Crystal record: Fe2Au3Ni3 (Pmmm)

This crystal was built from Fe2Pt3Ni3 (Pmmm; itself made from Ni3Fe by substitution) by replacing Pt by Au.

VASP relaxed the cell in PBEsol, with PBE PAW potentials (Fe, Ni, Au), a 450 eV cutoff, Gaussian smearing of 0.1 eV. That geometry also served for r2SCAN (VASP). A copy was also relaxed with the machine-learned potential PET-OMat-S.

Computing times, on virtual CPUs of a shared server
Method | k-points | One run
PBEsol (VASP) | 10×10×5 | 2.3 min on 8 CPUs
r2SCAN (VASP) | 10×10×5 | 8.3 min on 16 CPUs
PET-OMat-S | n/a | under 1 s on 1 CPU
One run is the wall time to compute the 8-atom cell from scratch, at fixed geometry with those k-points, plus any analysis of its bands, orbitals and charges, which differs between methods.

The density of states is a broadened average over interpolated bands, and can be 20% or more from the value at the Fermi level itself. The spins were started parallel, and another order may lie lower.

The crystal is orthorhombic (Pmmm). Its primitive cell in extended XYZ format, in Å:
8
Lattice="3.8328 0 0 0 3.7339 0 0 0 7.4228" pbc="T T T"
Fe 0 0 5.465
Fe 0 0 1.958
Ni 1.916 1.867 5.489
Ni 0 1.867 3.711
Ni 1.916 1.867 1.934
Au 0 1.867 0
Au 1.916 0 0
Au 1.916 0 3.711

Property | Method and value
Formation energy (eV/atom) | PBEsol gives 0.118, PET-OMat-S gives 0.101
Spin moment per atom (μB) | PBEsol gives 0.99, r2SCAN gives 1.10
Volume per atom (Å³) | PBEsol gives 13.28, PET-OMat-S gives 13.90
Bulk modulus (GPa) | PET-OMat-S gives 162
Density of states at E_F (states/eV per atom) | PBEsol gives 1.25, r2SCAN gives 0.87

It has no band gap in PBEsol, and the states at the Fermi level are mainly Fe d and Ni d.

At 0 K, PET-OMat-S finds it unstable, with imaginary vibration in a supercell of 32 atoms (down to 37i cm⁻¹). In PBEsol it is unstable against its elements.